Relaxed structures: LaN

Shear strain was applied to LaN between [110] and [001]. The strain is the decrease of the right angle between them, in hundredths of a radian. Only the atoms relaxed in the strained cells.

LaN (Fm-3m), unstable to distortion according to a learned potential, relaxed in LAK (VASP):
{"group": "Fm-3m", "cell": {"a": 5.353}, "sites": [["La", "4a", 0, 0, 0], ["N", "4b", 0, 0, 0.5]]}

LaN (Fm-3m), +1.5% shear strain between [110] and [001], relaxed in r2SCAN (VASP):
{"group": "C2/m", "cell": {"a": 6.445, "b": 3.748, "c": 3.748, "beta": 124.69}, "sites": [["La", "2a", 0, 0, 0], ["N", "2d", 0, 0.5, 0.5]]}

LaN (Fm-3m), +1.5% shear strain between [110] and [001], relaxed in PBEsol (VASP):
{"group": "C2/m", "cell": {"a": 6.382, "b": 3.711, "c": 3.711, "beta": 124.69}, "sites": [["La", "2a", 0, 0, 0], ["N", "2d", 0, 0.5, 0.5]]}

LaN (Fm-3m), +1.5% shear strain between [110] and [001], relaxed in WC (GPAW):
{"group": "C2/m", "cell": {"a": 6.391, "b": 3.716, "c": 3.716, "beta": 124.69}, "sites": [["La", "2a", 0, 0, 0], ["N", "2d", 0, 0.5, 0.5]]}

LaN (Fm-3m), +1.5% shear strain between [110] and [001], relaxed in LDA (CP2K):
{"group": "C2/m", "cell": {"a": 6.372, "b": 3.705, "c": 3.705, "beta": 124.69}, "sites": [["La", "2a", 0, 0, 0], ["N", "2d", 0, 0.5, 0.5]]}

LaN (Fm-3m), +3% shear strain between [110] and [001], relaxed in r2SCAN (VASP):
{"group": "C2/m", "cell": {"a": 6.399, "b": 3.748, "c": 3.748, "beta": 124.11}, "sites": [["La", "2a", 0, 0, 0], ["N", "2d", 0, 0.5, 0.5]]}

LaN (Fm-3m), +3% shear strain between [110] and [001], relaxed in PBEsol (VASP):
{"group": "C2/m", "cell": {"a": 6.336, "b": 3.711, "c": 3.711, "beta": 124.11}, "sites": [["La", "2a", 0, 0, 0], ["N", "2d", 0, 0.5, 0.5]]}

LaN (Fm-3m), +3% shear strain between [110] and [001], relaxed in WC (GPAW):
{"group": "C2/m", "cell": {"a": 6.346, "b": 3.716, "c": 3.717, "beta": 124.11}, "sites": [["La", "2a", 0, 0, 0], ["N", "2d", 0, 0.5, 0.5]]}

LaN (Fm-3m), +3% shear strain between [110] and [001], relaxed in LAK (VASP):
{"group": "C2/m", "cell": {"a": 6.464, "b": 3.786, "c": 3.786, "beta": 124.11}, "sites": [["La", "2a", 0, 0, 0], ["N", "2d", 0, 0.5, 0.5]]}

LaN (Fm-3m), +3% shear strain between [110] and [001], relaxed in LDA (CP2K):
{"group": "C2/m", "cell": {"a": 6.327, "b": 3.705, "c": 3.706, "beta": 124.11}, "sites": [["La", "2a", 0, 0, 0], ["N", "2d", 0, 0.5, 0.5]]}

LaN (Fm-3m), +4.5% shear strain between [110] and [001], relaxed in r2SCAN (VASP):
{"group": "C2/m", "cell": {"a": 6.353, "b": 3.748, "c": 3.749, "beta": 123.54}, "sites": [["La", "2a", 0, 0, 0], ["N", "2d", 0, 0.5, 0.5]]}

LaN (Fm-3m), +4.5% shear strain between [110] and [001], relaxed in PBEsol (VASP):
{"group": "C2/m", "cell": {"a": 6.291, "b": 3.711, "c": 3.712, "beta": 123.54}, "sites": [["La", "2a", 0, 0, 0], ["N", "2d", 0, 0.5, 0.5]]}

LaN (Fm-3m), +4.5% shear strain between [110] and [001], relaxed in WC (GPAW):
{"group": "C2/m", "cell": {"a": 6.3, "b": 3.716, "c": 3.717, "beta": 123.54}, "sites": [["La", "2a", 0, 0, 0], ["N", "2d", 0, 0.5, 0.5]]}

LaN (Fm-3m), +4.5% shear strain between [110] and [001], relaxed in LAK (VASP):
{"group": "C2/m", "cell": {"a": 6.418, "b": 3.786, "c": 3.786, "beta": 123.54}, "sites": [["La", "2a", 0, 0, 0], ["N", "2d", 0, 0.5, 0.5]]}

LaN (Fm-3m), +4.5% shear strain between [110] and [001], relaxed in LDA (CP2K):
{"group": "C2/m", "cell": {"a": 6.282, "b": 3.705, "c": 3.706, "beta": 123.54}, "sites": [["La", "2a", 0, 0, 0], ["N", "2d", 0, 0.5, 0.5]]}
